Relaxed structures: Al

Hydrostatic pressure was applied to Al. The atoms and the lattice relaxed at each pressure.

Al (Fm-3m), at 1.5 GPa, relaxed in r2SCAN (VASP):
{"group": "Fm-3m", "cell": {"a": 3.969}, "sites": [["Al", "4a", 0, 0, 0]]}

Al (Fm-3m), at 1.5 GPa, relaxed in PBE (Quantum ESPRESSO):
{"group": "Fm-3m", "cell": {"a": 4.011}, "sites": [["Al", "4a", 0, 0, 0]]}

Al (Fm-3m), at 1.5 GPa, relaxed in r2SCAN+D4 (VASP):
{"group": "Fm-3m", "cell": {"a": 3.953}, "sites": [["Al", "4a", 0, 0, 0]]}

Al (Fm-3m), at 3 GPa, relaxed in PBE (Quantum ESPRESSO):
{"group": "Fm-3m", "cell": {"a": 3.989}, "sites": [["Al", "4a", 0, 0, 0]]}

Al (Fm-3m), at 3 GPa, relaxed in r2SCAN+D4 (VASP):
{"group": "Fm-3m", "cell": {"a": 3.935}, "sites": [["Al", "4a", 0, 0, 0]]}

Al (Fm-3m), at 4.5 GPa, relaxed in r2SCAN (VASP):
{"group": "Fm-3m", "cell": {"a": 3.932}, "sites": [["Al", "4a", 0, 0, 0]]}

Al (Fm-3m), at 4.5 GPa, relaxed in PBE (Quantum ESPRESSO):
{"group": "Fm-3m", "cell": {"a": 3.968}, "sites": [["Al", "4a", 0, 0, 0]]}

Al (Fm-3m), at 4.5 GPa, relaxed in r2SCAN+D4 (VASP):
{"group": "Fm-3m", "cell": {"a": 3.918}, "sites": [["Al", "4a", 0, 0, 0]]}

Al (Fm-3m), at 6 GPa, relaxed in PBE (Quantum ESPRESSO):
{"group": "Fm-3m", "cell": {"a": 3.949}, "sites": [["Al", "4a", 0, 0, 0]]}

Al (Fm-3m), at 6 GPa, relaxed in r2SCAN+D4 (VASP):
{"group": "Fm-3m", "cell": {"a": 3.901}, "sites": [["Al", "4a", 0, 0, 0]]}
